Relaxed structures: Zr

In pure Zr, every Zr atom was replaced by Sc, Nb or Hf. Each began in the structure of Zr, and the atoms and the lattice relaxed within its symmetry.

Zr (Fm-3m), relaxed in WC (GPAW):
{"group": "Fm-3m", "cell": {"a": 4.467}, "sites": [["Zr", "4a", 0, 0, 0]]}

Sc (Fm-3m), relaxed in PBEsol (VASP):
{"group": "Fm-3m", "cell": {"a": 4.552}, "sites": [["Sc", "4a", 0, 0, 0]]}

Sc (Fm-3m), relaxed in WC (GPAW):
{"group": "Fm-3m", "cell": {"a": 4.552}, "sites": [["Sc", "4a", 0, 0, 0]]}

Nb (Fm-3m), unstable to distortion according to a learned potential, relaxed in PBEsol (VASP):
{"group": "Fm-3m", "cell": {"a": 4.164}, "sites": [["Nb", "4a", 0, 0, 0]]}

Nb (Fm-3m), unstable to distortion according to a learned potential, relaxed in WC (GPAW):
{"group": "Fm-3m", "cell": {"a": 4.172}, "sites": [["Nb", "4a", 0, 0, 0]]}

Hf (Fm-3m), relaxed in WC (GPAW):
{"group": "Fm-3m", "cell": {"a": 4.431}, "sites": [["Hf", "4a", 0, 0, 0]]}
